Relaxed structures: ZnS

In ZnS, one Zn atom in 16 (site 2 of 2) was replaced by Co, Ge or As. All runs used one cell of 32 atoms, in which the atoms and the lattice relaxed.

Co substituting for Zn (site 2 of 2) in ZnS (P63mc), 1 in 16, spin-polarized, relaxed in r2SCAN (our DFT code):
{"group": "P3m1", "cell": {"a": 7.608, "c": 12.456}, "sites": [["Co", "1a", 0, 0, 0.2495], ["S", "1a", 0, 0, 0.4349], ["S", "1b", "1/3", "2/3", 0.1872], ["S", "1b", "1/3", "2/3", 0.6872], ["S", "1c", "2/3", "1/3", 0.9382], ["S", "3d", 0.1666, 0.3332, 0.9377], ["S", "3d", 0.3297, 0.1648, 0.1881], ["S", "3d", 0.3332, 0.1666, 0.687], ["S", "3d", 0.5, 0.0001, 0.4375], ["Zn", "1b", "1/3", "2/3", 0.0001], ["Zn", "1b", "1/3", "2/3", 0.5], ["Zn", "1c", "2/3", "1/3", 0.7501], ["Zn", "3d", 0.1666, 0.3333, 0.7501], ["Zn", "3d", 0.3325, 0.1662, 0.4997], ["Zn", "3d", 0.333, 0.1665, 0.0008], ["Zn", "3d", 0.5001, 0.0002, 0.25]]}

Co substituting for Zn (site 2 of 2) in ZnS (P63mc), 1 in 16, spin-polarized, relaxed in PBEsol (our DFT code):
{"group": "P3m1", "cell": {"a": 7.552, "c": 12.367}, "sites": [["Co", "1a", 0, 0, 0.2493], ["S", "1a", 0, 0, 0.4322], ["S", "1b", "1/3", "2/3", 0.187], ["S", "1b", "1/3", "2/3", 0.6872], ["S", "1c", "2/3", "1/3", 0.9389], ["S", "3d", 0.1665, 0.3331, 0.9378], ["S", "3d", 0.3257, 0.1628, 0.1891], ["S", "3d", 0.3331, 0.1665, 0.6867], ["S", "3d", 0.5, 0.0001, 0.4374], ["Zn", "1b", "1/3", "2/3", 0.0001], ["Zn", "1b", "1/3", "2/3", 0.4999], ["Zn", "1c", "2/3", "1/3", 0.7503], ["Zn", "3d", 0.1666, 0.3332, 0.7502], ["Zn", "3d", 0.3317, 0.1658, 0.4992], ["Zn", "3d", 0.3325, 0.1663, 0.0016], ["Zn", "3d", 0.5003, 0.0006, 0.2497]]}

Co substituting for Zn (site 2 of 2) in ZnS (P63mc), 1 in 16, spin-polarized, relaxed in r2SCAN+rVV10 (our DFT code):
{"group": "P3m1", "cell": {"a": 7.578, "c": 12.411}, "sites": [["Co", "1a", 0, 0, 0.2495], ["S", "1a", 0, 0, 0.4348], ["S", "1b", "1/3", "2/3", 0.1872], ["S", "1b", "1/3", "2/3", 0.6872], ["S", "1c", "2/3", "1/3", 0.9382], ["S", "3d", 0.1666, 0.3332, 0.9376], ["S", "3d", 0.3296, 0.1648, 0.1881], ["S", "3d", 0.3332, 0.1666, 0.687], ["S", "3d", 0.5, 0.0001, 0.4375], ["Zn", "1b", "1/3", "2/3", 0.0002], ["Zn", "1b", "1/3", "2/3", 0.5], ["Zn", "1c", "2/3", "1/3", 0.7501], ["Zn", "3d", 0.1666, 0.3333, 0.7502], ["Zn", "3d", 0.3324, 0.1662, 0.4997], ["Zn", "3d", 0.333, 0.1665, 0.0008], ["Zn", "3d", 0.5001, 0.0003, 0.25]]}

Co substituting for Zn (site 2 of 2) in ZnS (P63mc), 1 in 16, spin-polarized, relaxed in HSE06 (VASP):
{"group": "P3m1", "cell": {"a": 7.666, "c": 12.536}, "sites": [["Co", "1a", 0, 0, 0.2494], ["S", "1a", 0, 0, 0.4361], ["S", "1b", "1/3", "2/3", 0.1874], ["S", "1b", "1/3", "2/3", 0.6874], ["S", "1c", "2/3", "1/3", 0.9379], ["S", "3d", 0.1666, 0.3333, 0.9377], ["S", "3d", 0.3314, 0.1657, 0.1878], ["S", "3d", 0.3333, 0.1666, 0.6872], ["S", "3d", 0.5, 0, 0.4377], ["Zn", "1b", "1/3", "2/3", 0], ["Zn", "1b", "1/3", "2/3", 0.4999], ["Zn", "1c", "2/3", "1/3", 0.75], ["Zn", "3d", 0.1667, 0.3333, 0.7501], ["Zn", "3d", 0.3328, 0.1664, 0.4998], ["Zn", "3d", 0.3333, 0.1666, 0.0003], ["Zn", "3d", 0.5001, 0.0002, 0.25]]}

Ge substituting for Zn (site 2 of 2) in ZnS (P63mc), 1 in 16, relaxed in r2SCAN (our DFT code):
{"group": "P3m1", "cell": {"a": 7.641, "c": 12.665}, "sites": [["Ge", "1a", 0, 0, 0.2588], ["S", "1a", 0, 0, 0.4701], ["S", "1b", "1/3", "2/3", 0.1868], ["S", "1b", "1/3", "2/3", 0.684], ["S", "1c", "2/3", "1/3", 0.9349], ["S", "3d", 0.1675, 0.3351, 0.9353], ["S", "3d", 0.3374, 0.1687, 0.6908], ["S", "3d", 0.3478, 0.1739, 0.1781], ["S", "3d", 0.5009, 0.0018, 0.4357], ["Zn", "1b", "1/3", "2/3", 0.0004], ["Zn", "1b", "1/3", "2/3", 0.4981], ["Zn", "1c", "2/3", "1/3", 0.7529], ["Zn", "3d", 0.1672, 0.3344, 0.7488], ["Zn", "3d", 0.3344, 0.1672, 0.9939], ["Zn", "3d", 0.3398, 0.1699, 0.5061], ["Zn", "3d", 0.5005, 0.001, 0.2492]]}

Ge substituting for Zn (site 2 of 2) in ZnS (P63mc), 1 in 16, relaxed in PBEsol (our DFT code):
{"group": "P3m1", "cell": {"a": 7.597, "c": 12.573}, "sites": [["Ge", "1a", 0, 0, 0.2594], ["S", "1a", 0, 0, 0.469], ["S", "1b", "1/3", "2/3", 0.1869], ["S", "1b", "1/3", "2/3", 0.6842], ["S", "1c", "2/3", "1/3", 0.9348], ["S", "3d", 0.1675, 0.335, 0.9354], ["S", "3d", 0.337, 0.1685, 0.6905], ["S", "3d", 0.3486, 0.1743, 0.1784], ["S", "3d", 0.5008, 0.0015, 0.4359], ["Zn", "1b", "1/3", "2/3", 0.0005], ["Zn", "1b", "1/3", "2/3", 0.4983], ["Zn", "1c", "2/3", "1/3", 0.7526], ["Zn", "3d", 0.1672, 0.3344, 0.7489], ["Zn", "3d", 0.3344, 0.1672, 0.9942], ["Zn", "3d", 0.3403, 0.1702, 0.5057], ["Zn", "3d", 0.5005, 0.001, 0.2493]]}

Ge substituting for Zn (site 2 of 2) in ZnS (P63mc), 1 in 16, relaxed in r2SCAN+rVV10 (our DFT code):
{"group": "P3m1", "cell": {"a": 7.608, "c": 12.624}, "sites": [["Ge", "1a", 0, 0, 0.2601], ["S", "1a", 0, 0, 0.4717], ["S", "1b", "1/3", "2/3", 0.1866], ["S", "1b", "1/3", "2/3", 0.6836], ["S", "1c", "2/3", "1/3", 0.9353], ["S", "3d", 0.1676, 0.3353, 0.935], ["S", "3d", 0.3378, 0.1689, 0.6908], ["S", "3d", 0.3468, 0.1734, 0.178], ["S", "3d", 0.5009, 0.0018, 0.4354], ["Zn", "1b", "1/3", "2/3", 0.0005], ["Zn", "1b", "1/3", "2/3", 0.4979], ["Zn", "1c", "2/3", "1/3", 0.7535], ["Zn", "3d", 0.1672, 0.3344, 0.7486], ["Zn", "3d", 0.3339, 0.167, 0.9938], ["Zn", "3d", 0.3406, 0.1703, 0.5062], ["Zn", "3d", 0.5006, 0.0012, 0.2491]]}

Ge substituting for Zn (site 2 of 2) in ZnS (P63mc), 1 in 16, relaxed in HSE06 (VASP):
{"group": "P3m1", "cell": {"a": 7.715, "c": 12.762}, "sites": [["Ge", "1a", 0, 0, 0.2573], ["S", "1a", 0, 0, 0.4676], ["S", "1b", "1/3", "2/3", 0.1872], ["S", "1b", "1/3", "2/3", 0.6845], ["S", "1c", "2/3", "1/3", 0.9346], ["S", "3d", 0.1675, 0.335, 0.9357], ["S", "3d", 0.3369, 0.1684, 0.6908], ["S", "3d", 0.3476, 0.1738, 0.1785], ["S", "3d", 0.5009, 0.0018, 0.4362], ["Zn", "1b", "1/3", "2/3", 0.0003], ["Zn", "1b", "1/3", "2/3", 0.4981], ["Zn", "1c", "2/3", "1/3", 0.7522], ["Zn", "3d", 0.1673, 0.3345, 0.7491], ["Zn", "3d", 0.3349, 0.1674, 0.9939], ["Zn", "3d", 0.3388, 0.1694, 0.5059], ["Zn", "3d", 0.5006, 0.0011, 0.2493]]}

As substituting for Zn (site 2 of 2) in ZnS (P63mc), 1 in 16, spin-polarized, relaxed in r2SCAN (our DFT code):
{"group": "P3m1", "cell": {"a": 7.641, "c": 12.646}, "sites": [["As", "1a", 0, 0, 0.2769], ["S", "1a", 0, 0, 0.4686], ["S", "1b", "1/3", "2/3", 0.1861], ["S", "1b", "1/3", "2/3", 0.6837], ["S", "1c", "2/3", "1/3", 0.9338], ["S", "3d", 0.1673, 0.3347, 0.9349], ["S", "3d", 0.3363, 0.1682, 0.6894], ["S", "3d", 0.3477, 0.1739, 0.1788], ["S", "3d", 0.5004, 0.0008, 0.4345], ["Zn", "1b", "1/3", "2/3", 0.498], ["Zn", "1b", "1/3", "2/3", 0.9999], ["Zn", "1c", "2/3", "1/3", 0.7521], ["Zn", "3d", 0.1675, 0.335, 0.7492], ["Zn", "3d", 0.3345, 0.1673, 0.9949], ["Zn", "3d", 0.3461, 0.1731, 0.5053], ["Zn", "3d", 0.5007, 0.0013, 0.2465]]}

As substituting for Zn (site 2 of 2) in ZnS (P63mc), 1 in 16, spin-polarized, relaxed in PBEsol (our DFT code):
{"group": "P3m1", "cell": {"a": 7.589, "c": 12.566}, "sites": [["As", "1a", 0, 0, 0.2746], ["S", "1a", 0, 0, 0.4682], ["S", "1b", "1/3", "2/3", 0.186], ["S", "1b", "1/3", "2/3", 0.6838], ["S", "1c", "2/3", "1/3", 0.934], ["S", "3d", 0.1673, 0.3346, 0.935], ["S", "3d", 0.3362, 0.1681, 0.6894], ["S", "3d", 0.3468, 0.1734, 0.1791], ["S", "3d", 0.5003, 0.0006, 0.4346], ["Zn", "1b", "1/3", "2/3", 0.4982], ["Zn", "1b", "1/3", "2/3", 0], ["Zn", "1c", "2/3", "1/3", 0.7519], ["Zn", "3d", 0.1674, 0.3348, 0.7492], ["Zn", "3d", 0.3346, 0.1673, 0.995], ["Zn", "3d", 0.3453, 0.1727, 0.5051], ["Zn", "3d", 0.5004, 0.0007, 0.2471]]}

As substituting for Zn (site 2 of 2) in ZnS (P63mc), 1 in 16, spin-polarized, relaxed in r2SCAN+rVV10 (our DFT code):
{"group": "P3m1", "cell": {"a": 7.606, "c": 12.608}, "sites": [["As", "1a", 0, 0, 0.2777], ["S", "1a", 0, 0, 0.4699], ["S", "1b", "1/3", "2/3", 0.186], ["S", "1b", "1/3", "2/3", 0.6833], ["S", "1c", "2/3", "1/3", 0.934], ["S", "3d", 0.1674, 0.3348, 0.9347], ["S", "3d", 0.3366, 0.1683, 0.6895], ["S", "3d", 0.3467, 0.1733, 0.1786], ["S", "3d", 0.5004, 0.0008, 0.4342], ["Zn", "1b", "1/3", "2/3", 0.0001], ["Zn", "1b", "1/3", "2/3", 0.4978], ["Zn", "1c", "2/3", "1/3", 0.7525], ["Zn", "3d", 0.1675, 0.335, 0.7491], ["Zn", "3d", 0.3342, 0.1671, 0.9948], ["Zn", "3d", 0.3463, 0.1732, 0.5054], ["Zn", "3d", 0.5007, 0.0014, 0.2465]]}

As substituting for Zn (site 2 of 2) in ZnS (P63mc), 1 in 16, spin-polarized, relaxed in HSE06 (VASP):
{"group": "P3m1", "cell": {"a": 7.696, "c": 12.701}, "sites": [["As", "1a", 0, 0, 0.2746], ["S", "1a", 0, 0, 0.4646], ["S", "1b", "1/3", "2/3", 0.1864], ["S", "1b", "1/3", "2/3", 0.6844], ["S", "1c", "2/3", "1/3", 0.9336], ["S", "3d", 0.1672, 0.3344, 0.9354], ["S", "3d", 0.3356, 0.1678, 0.6892], ["S", "3d", 0.347, 0.1735, 0.1797], ["S", "3d", 0.5003, 0.0006, 0.435], ["Zn", "1b", "1/3", "2/3", 0.4983], ["Zn", "1b", "1/3", "2/3", 0.9998], ["Zn", "1c", "2/3", "1/3", 0.7514], ["Zn", "3d", 0.1675, 0.3349, 0.7496], ["Zn", "3d", 0.3351, 0.1675, 0.9954], ["Zn", "3d", 0.3452, 0.1726, 0.5047], ["Zn", "3d", 0.5006, 0.0013, 0.2466]]}
